Relaxed structures: CaZnSbH

Films of CaZnSbH with (11-20) faces were cut to different thicknesses. Each has the bulk's composition, and bare surfaces. Indices refer to the conventional cell of the ordered crystal (R-3m). The in-plane lattice was held at the bulk's, and all atoms relaxed.

CaZnSbH (R-3m), relaxed in HSE06:
{"group": "R-3m", "cell": {"a": 4.38, "c": 30.631}, "sites": [["Ca", "3a", 0, 0, 0], ["Ca", "3b", 0, 0, 0.5], ["H", "6c", 0, 0, 0.1845], ["Sb", "6c", 0, 0, 0.3978], ["Zn", "6c", 0, 0, 0.2408]]}

The (11-20) surface of CaZnSbH (R-3m), 4.3 Å film, relaxed in HSE06:
16
Lattice="10.5195 0.0043 0 -1.8269 7.3636 0 0 0 15.1592" pbc="T T F"
Sb 8.25 0.964 6.173
Sb 0.443 6.404 6.173
H 4.064 2.093 6.616
H 4.629 5.275 6.616
Ca 5.26 0.002 6.786
Zn 2.546 1.504 7.025
Ca -0.913 3.682 6.989
Zn 6.147 5.864 7.025
Zn 7.06 2.182 8.134
Zn 1.633 5.186 8.134
Ca 0 0 8.17
Ca 4.346 3.684 8.373
H 5.542 1.593 8.544
H 3.15 5.775 8.544
Sb 1.356 2.722 8.986
Sb 7.336 4.646 8.986

The (11-20) surface of CaZnSbH (R-3m), 4.3 Å film, relaxed in PBEsol:
16
Lattice="10.3538 0.0002 0 -1.801 7.259 0 0 0 15.1592" pbc="T T F"
Sb 8.142 0.93 6.162
Sb 0.411 6.329 6.162
H 3.999 2.082 6.637
H 4.554 5.177 6.637
Ca 5.177 0 6.776
Ca -0.9 3.63 6.979
Zn 2.511 1.482 7.073
Zn 6.042 5.777 7.073
Zn 6.942 2.148 8.086
Zn 1.611 5.111 8.086
Ca 0 0 8.18
Ca 4.276 3.63 8.383
H 5.455 1.548 8.522
H 3.098 5.711 8.522
Sb 1.312 2.699 8.997
Sb 7.241 4.56 8.997

The (11-20) surface of CaZnSbH (R-3m), 4.3 Å film, relaxed in r2SCAN:
16
Lattice="10.4982 0.0127 0 -1.8173 7.325 0 0 0 15.1592" pbc="T T F"
Sb 8.236 0.961 6.175
Sb 0.445 6.376 6.175
H 4.037 2.088 6.628
H 4.644 5.25 6.628
Ca 5.249 0.006 6.784
Ca -0.909 3.662 6.987
Zn 2.552 1.487 7.056
Zn 6.129 5.851 7.056
Zn 7.037 2.188 8.103
Zn 1.643 5.15 8.103
Ca 0 0 8.172
Ca 4.34 3.669 8.375
H 5.552 1.587 8.531
H 3.129 5.75 8.531
Sb 1.354 2.714 8.985
Sb 7.327 4.624 8.985

The (11-20) surface of CaZnSbH (R-3m), 6.5 Å film, relaxed in HSE06:
24
Lattice="10.5195 0.0043 0 -1.8269 7.3636 0 0 0 17.3184" pbc="T T F"
Sb 8.253 0.929 6.217
Sb 0.439 6.439 6.217
Ca -0.913 3.682 6.574
Ca 5.26 0.002 6.705
H 4.08 2.125 6.788
H 4.613 5.243 6.788
Zn 2.535 1.497 6.933
Zn 6.157 5.871 6.933
Ca 0 0 8.659
H 5.582 1.272 8.659
Zn 7.312 1.574 8.659
Sb 1.26 3.018 8.659
Ca 4.346 3.684 8.659
Sb 7.432 4.349 8.659
Zn 1.381 5.794 8.659
H 3.111 6.096 8.659
Zn 2.535 1.497 10.385
Zn 6.157 5.871 10.385
H 4.08 2.125 10.531
H 4.613 5.243 10.531
Ca 5.26 0.002 10.614
Ca -0.913 3.682 10.745
Sb 8.253 0.929 11.102
Sb 0.439 6.439 11.102

The (11-20) surface of CaZnSbH (R-3m), 6.5 Å film, relaxed in PBEsol:
24
Lattice="10.3538 0.0002 0 -1.801 7.259 0 0 0 17.3184" pbc="T T F"
Sb 8.144 0.898 6.24
Sb 0.409 6.362 6.24
Ca -0.9 3.63 6.565
Ca 5.177 0 6.724
H 4.034 2.109 6.815
H 4.519 5.15 6.815
Zn 2.513 1.483 7.004
Zn 6.04 5.776 7.004
Ca 0 0 8.659
H 5.486 1.255 8.659
Zn 7.197 1.518 8.659
Sb 1.213 3.009 8.659
Ca 4.276 3.63 8.659
Sb 7.339 4.25 8.659
Zn 1.355 5.742 8.659
H 3.066 6.004 8.659
Zn 2.513 1.483 10.314
Zn 6.04 5.776 10.314
H 4.034 2.109 10.504
H 4.519 5.15 10.504
Ca 5.177 0 10.594
Ca -0.9 3.63 10.753
Sb 8.144 0.898 11.078
Sb 0.409 6.362 11.078

The (11-20) surface of CaZnSbH (R-3m), 6.5 Å film, relaxed in r2SCAN:
24
Lattice="10.4982 0.0127 0 -1.8173 7.325 0 0 0 17.3184" pbc="T T F"
Sb 8.24 0.92 6.234
Sb 0.441 6.417 6.234
Ca -0.909 3.662 6.565
Ca 5.249 0.006 6.711
H 4.066 2.121 6.8
H 4.615 5.216 6.8
Zn 2.546 1.493 6.966
Zn 6.135 5.845 6.966
Ca 0 0 8.659
H 5.588 1.273 8.659
Zn 7.29 1.573 8.659
Sb 1.255 3.009 8.659
Ca 4.34 3.669 8.659
Sb 7.425 4.329 8.659
Zn 1.391 5.764 8.659
H 3.093 6.065 8.659
Zn 2.546 1.493 10.352
Zn 6.135 5.845 10.352
H 4.066 2.121 10.519
H 4.615 5.216 10.519
Ca 5.249 0.006 10.608
Ca -0.909 3.662 10.753
Sb 8.24 0.92 11.084
Sb 0.441 6.417 11.084

The (11-20) surface of CaZnSbH (R-3m), 8.6 Å film, relaxed in HSE06:
32
Lattice="10.5195 0.0043 0 -1.8269 7.3636 0 0 0 19.4775" pbc="T T F"
Sb 8.224 0.909 6.163
Sb 0.468 6.459 6.163
Ca 5.26 0.002 6.733
Ca -0.913 3.682 6.654
H 4.119 2.113 6.818
H 4.574 5.255 6.818
Zn 2.565 1.519 6.984
Zn 6.128 5.849 6.984
Ca 0 0 8.344
Zn 7.244 1.733 8.51
Zn 1.449 5.635 8.51
H 5.57 1.316 8.736
Sb 1.242 2.953 8.714
Ca 4.346 3.684 8.682
Sb 7.451 4.414 8.714
H 3.122 6.052 8.736
H 4.036 2.37 10.742
H 4.657 4.997 10.742
Ca 5.26 0.002 10.796
Sb 8.364 0.733 10.764
Sb 0.328 6.635 10.764
Zn 2.362 1.953 10.967
Zn 6.33 5.415 10.967
Ca -0.913 3.682 11.133
Zn 7.041 2.167 12.493
Zn 1.651 5.201 12.493
H 5.488 1.573 12.66
Ca 4.346 3.684 12.745
H 3.205 5.794 12.66
Ca 0 0 12.823
Sb 1.382 2.777 13.315
Sb 7.311 4.591 13.315

The (11-20) surface of CaZnSbH (R-3m), 8.6 Å film, relaxed in PBEsol:
32
Lattice="10.3538 0.0002 0 -1.801 7.259 0 0 0 19.4775" pbc="T T F"
Sb 8.106 0.89 6.186
Sb 0.447 6.369 6.186
Ca -0.9 3.63 6.694
Ca 5.177 0 6.751
H 4.057 2.1 6.85
H 4.496 5.159 6.85
Zn 2.533 1.493 7.059
Zn 6.02 5.766 7.059
Ca 0 0 8.345
Zn 7.112 1.699 8.508
Zn 1.441 5.56 8.508
H 5.46 1.302 8.729
Ca 4.276 3.63 8.705
H 3.093 5.957 8.729
Sb 1.207 2.917 8.756
Sb 7.346 4.342 8.756
Sb 8.246 0.713 10.722
H 3.994 2.327 10.749
H 4.559 4.932 10.749
Sb 0.306 6.546 10.722
Ca 5.177 0 10.773
Zn 2.341 1.93 10.97
Zn 6.212 5.329 10.97
Ca -0.9 3.63 11.133
Zn 6.92 2.136 12.419
Zn 1.633 5.123 12.419
H 5.396 1.53 12.628
H 3.156 5.729 12.628
Ca 4.276 3.63 12.727
Ca 0 0 12.783
Sb 1.347 2.74 13.291
Sb 7.206 4.519 13.291

The (11-20) surface of CaZnSbH (R-3m), 8.6 Å film, relaxed in r2SCAN:
32
Lattice="10.4982 0.0127 0 -1.8173 7.325 0 0 0 19.4775" pbc="T T F"
Sb 8.207 0.908 6.184
Sb 0.474 6.43 6.184
Ca 5.249 0.006 6.743
Ca -0.909 3.662 6.663
H 4.097 2.109 6.828
H 4.583 5.229 6.828
Zn 2.57 1.511 7.016
Zn 6.111 5.827 7.016
Ca 0 0 8.347
Zn 7.217 1.73 8.516
Zn 1.464 5.608 8.516
H 5.567 1.321 8.735
Sb 1.246 2.941 8.723
Ca 4.34 3.669 8.682
Sb 7.435 4.397 8.723
H 3.114 6.017 8.735
H 4.023 2.354 10.743
H 4.658 4.983 10.743
Ca 5.249 0.006 10.795
Sb 8.344 0.734 10.755
Sb 0.337 6.604 10.755
Zn 2.372 1.945 10.961
Zn 6.308 5.393 10.961
Ca -0.909 3.662 11.131
Zn 7.02 2.164 12.462
Zn 1.661 5.173 12.462
H 5.492 1.566 12.649
H 3.189 5.771 12.649
Ca 4.34 3.669 12.735
Ca 0 0 12.815
Sb 1.383 2.768 13.293
Sb 7.298 4.57 13.293

The (11-20) surface of CaZnSbH (R-3m), 10.8 Å film, relaxed in HSE06:
40
Lattice="10.5195 0.0043 0 -1.8269 7.3636 0 0 0 21.6367" pbc="T T F"
Sb 8.222 0.922 6.183
Sb 0.471 6.445 6.183
Ca -0.913 3.682 6.602
Ca 5.26 0.002 6.739
H 4.126 2.117 6.785
H 4.567 5.251 6.785
Zn 2.574 1.513 6.926
Zn 6.119 5.855 6.926
Ca 0 0 8.423
Zn 7.243 1.678 8.567
Sb 1.278 2.976 8.644
Sb 7.414 4.392 8.644
Zn 1.45 5.69 8.567
H 5.544 1.319 8.741
Ca 4.346 3.684 8.665
H 3.149 6.049 8.741
Ca 5.26 0.002 10.818
Sb 8.372 0.76 10.818
Zn 2.401 1.862 10.818
H 4.056 2.346 10.818
Ca -0.913 3.682 10.818
H 4.637 5.022 10.818
Zn 6.292 5.506 10.818
Sb 0.321 6.608 10.818
H 5.544 1.319 12.896
H 3.149 6.049 12.896
Sb 1.278 2.976 12.993
Ca 4.346 3.684 12.972
Sb 7.414 4.392 12.993
Zn 7.243 1.678 13.07
Zn 1.45 5.69 13.07
Ca 0 0 13.213
Zn 2.574 1.513 14.711
Zn 6.119 5.855 14.711
Ca 5.26 0.002 14.898
H 4.126 2.117 14.852
H 4.567 5.251 14.852
Ca -0.913 3.682 15.034
Sb 8.222 0.922 15.454
Sb 0.471 6.445 15.454

The (11-20) surface of CaZnSbH (R-3m), 10.8 Å film, relaxed in PBEsol:
40
Lattice="10.3538 0.0002 0 -1.801 7.259 0 0 0 21.6367" pbc="T T F"
Sb 8.105 0.902 6.229
Sb 0.448 6.357 6.229
Ca -0.9 3.63 6.643
Ca 5.177 0 6.783
H 4.075 2.105 6.832
H 4.478 5.154 6.832
Zn 2.55 1.491 7.007
Zn 6.003 5.768 7.007
Ca 0 0 8.445
Zn 7.121 1.639 8.592
Zn 1.432 5.62 8.592
Sb 1.245 2.942 8.682
Ca 4.276 3.63 8.699
Sb 7.308 4.318 8.682
H 5.444 1.301 8.758
H 3.109 5.958 8.758
Ca 5.177 0 10.818
Sb 8.251 0.741 10.818
Zn 2.386 1.846 10.818
H 4.021 2.312 10.818
Ca -0.9 3.63 10.818
H 4.532 4.947 10.818
Zn 6.166 5.413 10.818
Sb 0.302 6.518 10.818
H 5.444 1.301 12.879
Ca 4.276 3.63 12.938
H 3.109 5.958 12.879
Zn 7.121 1.639 13.044
Sb 1.245 2.942 12.955
Sb 7.308 4.318 12.955
Zn 1.432 5.62 13.044
Ca 0 0 13.192
Zn 2.55 1.491 14.63
Zn 6.003 5.768 14.63
H 4.075 2.105 14.805
H 4.478 5.154 14.805
Ca 5.177 0 14.854
Ca -0.9 3.63 14.993
Sb 8.105 0.902 15.407
Sb 0.448 6.357 15.407

The (11-20) surface of CaZnSbH (R-3m), 10.8 Å film, relaxed in r2SCAN:
40
Lattice="10.4982 0.0127 0 -1.8173 7.325 0 0 0 21.6367" pbc="T T F"
Sb 8.206 0.918 6.209
Sb 0.475 6.419 6.209
Ca -0.909 3.662 6.612
Ca 5.249 0.006 6.754
H 4.109 2.114 6.803
H 4.572 5.224 6.803
Zn 2.582 1.506 6.964
Zn 6.099 5.832 6.964
Ca 0 0 8.429
Zn 7.22 1.675 8.579
Zn 1.461 5.663 8.579
H 5.545 1.322 8.746
Sb 1.281 2.963 8.657
Ca 4.34 3.669 8.673
Sb 7.4 4.374 8.657
H 3.135 6.016 8.746
Ca 5.249 0.006 10.818
Sb 8.348 0.758 10.818
Zn 2.413 1.86 10.818
H 4.046 2.333 10.818
Ca -0.909 3.662 10.818
H 4.635 5.005 10.818
Zn 6.268 5.477 10.818
Sb 0.333 6.579 10.818
H 5.545 1.322 12.891
H 3.135 6.016 12.891
Sb 1.281 2.963 12.98
Ca 4.34 3.669 12.963
Sb 7.4 4.374 12.98
Zn 7.22 1.675 13.057
Zn 1.461 5.663 13.057
Ca 0 0 13.207
Zn 2.582 1.506 14.673
Zn 6.099 5.832 14.673
H 4.109 2.114 14.834
H 4.572 5.224 14.834
Ca 5.249 0.006 14.882
Ca -0.909 3.662 15.025
Sb 8.206 0.918 15.427
Sb 0.475 6.419 15.427
